In6N4PAs (P3m1)

In6N4PAs was modelled from Ga6N4PAs (P3m1; itself made from GaN by substitution) by replacing Ga by In.

The geometry is from r2SCAN (our DFT code, 500 eV cutoff) under symmetry constraints. Values from PBEsol (our DFT code) and the machine-learned potential PET-OMAD-S follow a separate relaxation.

Computing times, on virtual CPUs of a shared AMD EPYC server
Method | k-points | One run
r2SCAN (our DFT code) | 8×8×1 | 69 s on 1 CPU
r2SCAN (VASP) | 8×8×1 | not given
PBEsol (our DFT code) | 8×8×1 | 36 s on 1 CPU
MGGAC (VASP) | 8×8×1 | not given
r2SCAN+D4 (our DFT code) | 8×8×1 | 32 s on 1 CPU
HSE06 (VASP) | 8×8×1 | not given
PET-OMAD-S | n/a | under 1 s on 1 CPU
One run is the wall time to compute the 12-atom cell from scratch, at fixed geometry with those k-points, plus any analysis of its bands, orbitals and charges, which differs between methods. HSE06 (VASP) takes its exact exchange from every second k-point along each axis.

The formation energy's elemental references include orthorhombic P. The hardness isn't simulated, but is estimated as 0.151 times the shear modulus, by Teter's empirical rule. In tests on known covalent crystals, that was typically within 20% of the measured hardness, and at times 50% off. It leaves out the hardening of real samples by alloying, dopants and other defects.

The crystal is trigonal (P3m1). Its primitive cell in extended XYZ format, in Å:
12
Lattice="3.7508 0 0 -1.8754 3.2483 0 0 0 18.6187" pbc="T T T"
N 0 0 4.943
N 1.875 1.083 2.21
N 0 0 18.074
N 1.875 1.083 15.301
P 1.875 1.083 8.1
In 0 0 2.765
In 1.875 1.083 5.511
In 0 0 9.22
In 1.875 1.083 13.15
In 0 0 15.911
In 1.875 1.083 0.037
As 0 0 11.835

Property | r2SCAN | PBEsol | PET-OMAD-S
Formation energy (eV/atom) | −0.018 | 0.090 | 0.079
Volume per atom (Å³) | 18.90 | 18.70 | 18.78
Bulk modulus (GPa) | n/a | 95 | 93
Vickers hardness estimate (GPa) | n/a | 5.6 | 4.8

It has no band gap in r2SCAN. It has none in HSE06 either. TM in the program VASP has no result, as its relaxation didn't settle in 14 steps.

At 0 K, r2SCAN finds no imaginary vibration at the zone centre, though PET-OMAD-S finds it unstable, with imaginary vibration in a supercell of 48 atoms (down to 27i cm⁻¹).